Relaxed structures: InAlN2

One point defect at a time was put into strained InAlN2: In vacancy; O interstitial; Li interstitial. The perfect cell has 28 atoms. Its lattice was held, and the atoms relaxed.

InAlN2 (R-3m), under -0.5% of biaxial strain in the (0001) plane (on the ordered crystal's own axes), relaxed in PBEsol (Quantum ESPRESSO):
{"group": "R-3m", "cell": {"a": 3.06, "c": 15.28}, "sites": [["Al", "3b", 0, 0, 0.5], ["In", "3a", 0, 0, 0], ["N", "6c", 0, 0, 0.2391]]}

A neutral In vacancy in InAlN2 (R-3m), under -0.5% of biaxial strain in the (0001) plane (on the ordered crystal's own axes), 28-atom cell, spin-polarized, relaxed in PBEsol (Quantum ESPRESSO):
{"group": "R-3", "cell": {"a": 8.096, "c": 15.28}, "sites": [["Al", "3b", 0, 0, 0.5], ["Al", "18f", 0.0473, 0.2312, 0.1634], ["In", "18f", 0.0559, 0.2502, 0.6675], ["N", "6c", 0, 0, 0.2405], ["N", "18f", 0.0441, 0.2345, 0.4263], ["N", "18f", 0.0486, 0.2492, 0.9005]]}

A neutral O interstitial in InAlN2 (R-3m), under -0.5% of biaxial strain in the (0001) plane (on the ordered crystal's own axes), 28-atom cell, relaxed in PBEsol (Quantum ESPRESSO):
29
Lattice="-1.5301 4.4169 -5.0935 -4.5902 0.8834 5.0935 3.0601 3.5335 5.0935" pbc="T T T"
N -1.563 4.418 -1.433
In -3.13 5.327 -0.071
In -0.027 5.329 0.009
In -1.454 2.729 0.08
N -1.668 6.211 1.322
N -3.112 3.552 1.37
N -4.64 6.205 1.404
N -1.51 0.929 1.484
N 0 3.605 1.463
N 1.465 6.225 1.478
Al -3.052 1.811 2.526
Al -1.696 4.412 2.461
Al 1.661 4.354 2.512
Al -3.095 7.021 2.537
Al -0.003 7.245 2.497
Al 0.023 1.809 2.554
Al -4.655 4.443 2.562
O -0.552 5.645 3.358
N 1.613 2.56 3.609
N -4.469 2.669 3.609
N -1.506 2.726 3.593
N -3.123 5.295 3.617
N -1.567 8.009 3.611
N 0.581 4.998 3.894
In -0.037 3.487 5.14
In -3.05 3.554 5.054
In 3.01 3.598 5.052
In -1.648 6.282 5.138
N -1.542 4.484 6.46

A neutral Li interstitial in InAlN2 (R-3m), under -0.5% of biaxial strain in the (0001) plane (on the ordered crystal's own axes), 28-atom cell, relaxed in PBEsol (Quantum ESPRESSO):
{"group": "R3", "cell": {"a": 8.096, "c": 15.28}, "sites": [["Al", "3a", 0, 0, 0.6475], ["Al", "9b", 0.0581, 0.2719, 0.3178], ["Al", "9b", 0.1352, 0.71, 0.6445], ["In", "3a", 0, 0, 0.1305], ["In", "9b", 0.05, 0.2385, 0.8166], ["In", "9b", 0.1448, 0.7165, 0.1457], ["Li", "3a", 0, 0, 0.2728], ["N", "3a", 0, 0, 0.3895], ["N", "3a", 0, 0, 0.9093], ["N", "9b", 0.0439, 0.2382, 0.05], ["N", "9b", 0.0523, 0.2371, 0.5749], ["N", "9b", 0.1403, 0.7104, 0.9081], ["N", "9b", 0.1445, 0.7124, 0.3866]]}
